Bi2Sb2SeS3Te2 (Pm)

Bi2Sb2SeS3Te2 was built from BiSbSe2Te (P2/m; itself made from Sb2Se2Te by substitution) by replacing 75% of the Se by S in an ordered pattern.

The geometry is from PBE+D3(BJ) (VASP, 450 eV cutoff) under symmetry constraints. Values from the machine-learned potential PET-MAD-S 1.6+D3(BJ) follow a separate relaxation.

Computing times, on virtual CPUs of a shared server
Method | k-points | One run
PBE+D3(BJ) (VASP) | 4×6×3 | 4.1 min on 1 CPU
PET-MAD-S 1.6+D3(BJ) | n/a | under 1 s on 1 CPU
One run is the wall time to compute the 10-atom cell from scratch, at fixed geometry with those k-points, plus any analysis of its bands, orbitals and charges, which differs between methods.

Spin-orbit coupling is left out of the properties listed below, though the crystal holds Bi and Te. The formation energy's elemental references include the S8 molecule.

Band gap (eV): PBE+D3(BJ) gives 0.74
Formation energy (eV/atom): PBE+D3(BJ) gives −0.267, PET-MAD-S 1.6+D3(BJ) gives −0.284
Volume per atom (Å³): PBE+D3(BJ) gives 27.66, PET-MAD-S 1.6+D3(BJ) gives 28.30
Bulk modulus (GPa): PET-MAD-S 1.6+D3(BJ) gives 35

In PBE+D3(BJ) the gap is nearly direct; the conduction edge is mainly Sb p and Bi p. Local-orbital LDA in the program CP2K disagrees on the band gap, giving 0.44 eV.

At 0 K, PET-MAD-S 1.6+D3(BJ) finds no imaginary vibration in a supercell of 80 atoms.

data_Bi2Sb2SeS3Te2
_symmetry_space_group_name_H-M 'Pm'
_symmetry_Int_Tables_number 6
_cell_length_a 7.111
_cell_length_b 4.1
_cell_length_c 9.774
_cell_angle_alpha 90
_cell_angle_beta 103.9
_cell_angle_gamma 90
loop_
_atom_site_label
_atom_site_fract_x
_atom_site_fract_y
_atom_site_fract_z
Se1 0.1964 0 0.6206
S1 0.7976 0 0.3627
S2 0.7264 0.5 0.633
S3 0.2775 0.5 0.3702
Sb1 0.0874 0.5 0.7804
Sb2 0.9061 0.5 0.2205
Te1 0.0025 0 0.0045
Te2 0.5008 0.5 0.0016
Bi1 0.5976 0 0.7782
Bi2 0.4077 0 0.2282